Relaxed structures: Cu3SiTe4

One point defect at a time was put into Cu3SiTe4: Si vacancy; Cu vacancy (site 2 of 2); Te vacancy. The perfect cell has 32 atoms. Its lattice was held, and the atoms relaxed.

A neutral Si vacancy in Cu3SiTe4 (I-42m), 32-atom cell, relaxed in r2SCAN:
{"group": "I-4m2", "cell": {"a": 8.32, "c": 23.699}, "sites": [["Cu", "4e", 0, 0, 0.2497], ["Cu", "4f", 0, 0.5, 0.0041], ["Cu", "16j", 0.2425, 0.2514, 0.3765], ["Si", "2a", 0, 0, 0], ["Si", "2c", 0, 0.5, 0.25], ["Si", "2d", 0, 0.5, 0.75], ["Te", "8i", 0, 0.2446, 0.44], ["Te", "8i", 0, 0.2498, 0.6863], ["Te", "8i", 0, 0.2505, 0.1862], ["Te", "8i", 0, 0.2511, 0.937]]}

A neutral Si vacancy in Cu3SiTe4 (I-42m), 32-atom cell, relaxed in PBEsol:
{"group": "I-4m2", "cell": {"a": 8.249, "c": 23.509}, "sites": [["Cu", "4e", 0, 0, 0.2484], ["Cu", "4f", 0, 0.5, 0.0052], ["Cu", "16j", 0.2407, 0.2501, 0.3777], ["Si", "2a", 0, 0, 0], ["Si", "2c", 0, 0.5, 0.25], ["Si", "2d", 0, 0.5, 0.75], ["Te", "8i", 0, 0.2335, 0.4433], ["Te", "8i", 0, 0.246, 0.686], ["Te", "8i", 0, 0.25, 0.1844], ["Te", "8i", 0, 0.2543, 0.937]]}

A neutral Cu vacancy (site 2 of 2) in Cu3SiTe4 (I-42m), 32-atom cell, relaxed in r2SCAN:
{"group": "I-4", "cell": {"a": 8.32, "c": 23.699}, "sites": [["Cu", "2a", 0, 0, 0], ["Cu", "2b", 0, 0, 0.5], ["Cu", "2c", 0, 0.5, 0.25], ["Cu", "4e", 0, 0, 0.2529], ["Cu", "4f", 0, 0.5, 0.0001], ["Cu", "8g", 0.2446, 0.2524, 0.6265], ["Si", "8g", 0.2457, 0.7533, 0.6261], ["Te", "8g", 0.0001, 0.7513, 0.188], ["Te", "8g", 0.0022, 0.25, 0.9378], ["Te", "8g", 0.0034, 0.7392, 0.6903], ["Te", "8g", 0.0035, 0.7502, 0.4378]]}

A neutral Cu vacancy (site 2 of 2) in Cu3SiTe4 (I-42m), 32-atom cell, relaxed in PBEsol:
{"group": "I-4", "cell": {"a": 8.249, "c": 23.509}, "sites": [["Cu", "2a", 0, 0, 0], ["Cu", "2b", 0, 0, 0.5], ["Cu", "2c", 0, 0.5, 0.25], ["Cu", "4e", 0, 0, 0.2534], ["Cu", "4f", 0, 0.5, 0.0007], ["Cu", "8g", 0.2425, 0.2534, 0.6271], ["Si", "8g", 0.2453, 0.7529, 0.6265], ["Te", "8g", 0.0003, 0.2504, 0.9381], ["Te", "8g", 0.0025, 0.7344, 0.6924], ["Te", "8g", 0.0026, 0.2481, 0.1885], ["Te", "8g", 0.0061, 0.7509, 0.4376]]}

A neutral Te vacancy in Cu3SiTe4 (I-42m), 32-atom cell, relaxed in r2SCAN:
31
Lattice="5.8829 -5.8829 0 -5.8829 -5.8829 0 0 -5.8829 -11.8495" pbc="T T T"
Cu -0.008 -11.758 -11.837
Si 2.969 -8.852 -11.81
Si -2.943 -8.823 -11.845
Te 1.474 -13.239 -10.362
Te 1.474 -7.357 -10.371
Te -1.473 -10.292 -10.344
Te 4.431 -10.314 -10.326
Cu 0.067 -14.755 -8.898
Cu -2.875 -11.84 -8.914
Cu 2.989 -11.833 -8.898
Cu 0.074 -8.891 -8.914
Te -4.376 -10.373 -7.464
Te -1.393 -7.39 -7.464
Te -1.403 -13.265 -7.424
Te 1.499 -10.363 -7.424
Cu 2.64 -8.523 -6.2
Cu -2.864 -8.901 -6.04
Si -0.003 -11.763 -5.913
Si -0.09 -5.793 -5.942
Te -4.355 -7.411 -4.563
Te 1.378 -7.261 -4.452
Te -1.463 -10.303 -4.429
Cu -0.017 -8.793 -3.002
Cu 2.91 -5.866 -3.002
Cu -3.332 -6.235 -2.634
Cu 0.353 -2.551 -2.634
Te 1.431 -10.236 -1.491
Te -1.456 -7.375 -1.459
Te 4.353 -7.313 -1.491
Te 1.492 -4.427 -1.459
Cu -0.001 -11.765 -0.014

A neutral Te vacancy in Cu3SiTe4 (I-42m), 32-atom cell, relaxed in PBEsol:
31
Lattice="5.8332 -5.8332 0 -5.8332 -5.8332 0 0 -5.8332 -11.7544" pbc="T T T"
Si -2.907 -8.759 -11.753
Cu 0 -11.666 -11.748
Si 2.952 -8.785 -11.71
Te 1.457 -13.123 -10.275
Te -1.439 -10.227 -10.255
Te 1.45 -7.283 -10.282
Te 4.412 -10.246 -10.22
Cu 0.084 -14.636 -8.819
Cu 2.969 -11.75 -8.819
Cu -2.856 -11.743 -8.842
Cu 0.076 -8.811 -8.842
Te -1.395 -13.168 -7.386
Te -4.337 -10.302 -7.402
Te 1.501 -10.271 -7.386
Te -1.364 -7.329 -7.402
Cu 2.616 -8.449 -6.151
Cu -2.83 -8.836 -6.014
Si -0.006 -11.66 -5.873
Si -0.184 -5.65 -5.824
Te -4.301 -7.365 -4.553
Te -1.465 -10.201 -4.385
Te 1.353 -7.186 -4.438
Cu -0.008 -8.71 -2.993
Cu 2.877 -5.825 -2.993
Cu -3.352 -6.234 -2.584
Cu 0.401 -2.481 -2.584
Te 1.398 -10.155 -1.49
Te -1.432 -7.311 -1.457
Te 4.322 -7.231 -1.49
Te 1.477 -4.401 -1.457
Cu 0.001 -11.667 -0.015
